Relaxed structures: Zn3SeTe2

The amount of Ga in Zn3SeTe2 was varied, by putting it in place of one Zn atom (site 5 of 6) in cells of 36 and 12 atoms. In each cell the atoms and the lattice relaxed.

Zn3SeTe2 (P3m1), relaxed in LDA (GPAW):
{"group": "P3m1", "cell": {"a": 4.12, "c": 20.321}, "sites": [["Se", "1b", "1/3", "2/3", 0.1192], ["Se", "1c", "2/3", "1/3", 0.965], ["Te", "1b", "1/3", "2/3", 0.4546], ["Te", "1b", "1/3", "2/3", 0.8002], ["Te", "1c", "2/3", "1/3", 0.2817], ["Te", "1c", "2/3", "1/3", 0.6274], ["Zn", "1b", "1/3", "2/3", 0], ["Zn", "1b", "1/3", "2/3", 0.3276], ["Zn", "1b", "1/3", "2/3", 0.6733], ["Zn", "1c", "2/3", "1/3", 0.1541], ["Zn", "1c", "2/3", "1/3", 0.5005], ["Zn", "1c", "2/3", "1/3", 0.8463]]}

Ga substituting for Zn (site 5 of 6) in Zn3SeTe2 (P3m1), 5.56% Ga, spin-polarized, relaxed in r2SCAN (VASP):
{"group": "P31m", "cell": {"a": 7.315, "c": 20.863}, "sites": [["Ga", "1a", 0, 0, 0.3264], ["Se", "1a", 0, 0, 0.8813], ["Se", "2b", "1/3", "2/3", 0.8803], ["Se", "3c", 0, 0.3351, 0.0333], ["Te", "1a", 0, 0, 0.1936], ["Te", "1a", 0, 0, 0.5453], ["Te", "2b", "1/3", "2/3", 0.1985], ["Te", "2b", "1/3", "2/3", 0.5476], ["Te", "3c", 0, 0.3322, 0.7191], ["Te", "3c", 0, 0.3444, 0.375], ["Zn", "1a", 0, 0, 0.6726], ["Zn", "1a", 0, 0, 0.9997], ["Zn", "2b", "1/3", "2/3", 0.3248], ["Zn", "2b", "1/3", "2/3", 0.6749], ["Zn", "2b", "1/3", "2/3", 0.9984], ["Zn", "3c", 0, 0.3327, 0.847], ["Zn", "3c", 0, 0.3359, 0.5023], ["Zn", "3c", 0, 0.3363, 0.1506]]}

Ga substituting for Zn (site 5 of 6) in Zn3SeTe2 (P3m1), 5.56% Ga, spin-polarized, relaxed in PBEsol (VASP):
{"group": "P31m", "cell": {"a": 7.27, "c": 20.71}, "sites": [["Ga", "1a", 0, 0, 0.3266], ["Se", "1a", 0, 0, 0.8812], ["Se", "2b", "1/3", "2/3", 0.8799], ["Se", "3c", 0, 0.3349, 0.0331], ["Te", "1a", 0, 0, 0.1943], ["Te", "1a", 0, 0, 0.5455], ["Te", "2b", "1/3", "2/3", 0.1984], ["Te", "2b", "1/3", "2/3", 0.5476], ["Te", "3c", 0, 0.3323, 0.7191], ["Te", "3c", 0, 0.3443, 0.375], ["Zn", "1a", 0, 0, 0.0001], ["Zn", "1a", 0, 0, 0.673], ["Zn", "2b", "1/3", "2/3", 0.3244], ["Zn", "2b", "1/3", "2/3", 0.6748], ["Zn", "2b", "1/3", "2/3", 0.9983], ["Zn", "3c", 0, 0.3324, 0.8472], ["Zn", "3c", 0, 0.3357, 0.5024], ["Zn", "3c", 0, 0.3365, 0.1506]]}

Ga substituting for Zn (site 5 of 6) in Zn3SeTe2 (P3m1), 16.7% Ga, relaxed in r2SCAN (VASP):
12
Lattice="2.1108 -3.656 0 2.1108 3.656 0 0 0 21.3274" pbc="T T T"
Zn 2.111 1.219 0.096
Se 2.111 1.219 2.569
Zn 2.111 -1.219 3.283
Te 2.111 -1.219 5.952
Zn 2.111 1.219 6.89
Te 2.111 1.219 9.552
Zn 2.111 -1.219 10.48
Te 2.111 -1.219 13.154
Ga 2.111 1.219 14.411
Te 2.111 1.219 17.282
Zn 2.111 -1.219 18.253
Se 2.111 -1.219 20.71

Ga substituting for Zn (site 5 of 6) in Zn3SeTe2 (P3m1), 16.7% Ga, relaxed in PBEsol (VASP):
12
Lattice="2.0962 -3.6308 0 2.0962 3.6308 0 0 0 21.1942" pbc="T T T"
Zn 2.096 1.21 0.098
Se 2.096 1.21 2.557
Zn 2.096 -1.21 3.263
Te 2.096 -1.21 5.916
Zn 2.096 1.21 6.851
Te 2.096 1.21 9.49
Zn 2.096 -1.21 10.41
Te 2.096 -1.21 13.067
Ga 2.096 1.21 14.327
Te 2.096 1.21 17.164
Zn 2.096 -1.21 18.142
Se 2.096 -1.21 20.581

Ga substituting for Zn (site 5 of 6) in Zn3SeTe2 (P3m1), 16.7% Ga, relaxed in LDA (GPAW):
12
Lattice="2.0622 -3.5718 0 2.0622 3.5718 0 0 0 20.9176" pbc="T T T"
Zn 2.062 1.191 0.104
Se 2.062 1.191 2.528
Zn 2.062 -1.191 3.23
Te 2.062 -1.191 5.839
Zn 2.062 1.191 6.763
Te 2.062 1.191 9.357
Zn 2.062 -1.191 10.265
Te 2.062 -1.191 12.871
Ga 2.062 1.191 14.14
Te 2.062 1.191 16.951
Zn 2.062 -1.191 17.911
Se 2.062 -1.191 20.319
